Relaxed structures: AgSe

In AgSe, every Se atom was replaced by S, Te or I. Each began in the structure of AgSe, and the atoms and the lattice relaxed within its symmetry.

AgS (F-43m), relaxed in PBE (VASP):
{"group": "F-43m", "cell": {"a": 5.694}, "sites": [["Ag", "4a", 0, 0, 0], ["S", "4c", 0.25, 0.25, 0.25]]}

AgTe (F-43m), relaxed in PBE (VASP):
{"group": "F-43m", "cell": {"a": 6.332}, "sites": [["Ag", "4a", 0, 0, 0], ["Te", "4c", 0.25, 0.25, 0.25]]}

AgS (F-43m), held on the lattice of AgSe, relaxed in PBE (VASP):
{"group": "F-43m", "cell": {"a": 5.965}, "sites": [["Ag", "4a", 0, 0, 0], ["S", "4c", 0.25, 0.25, 0.25]]}
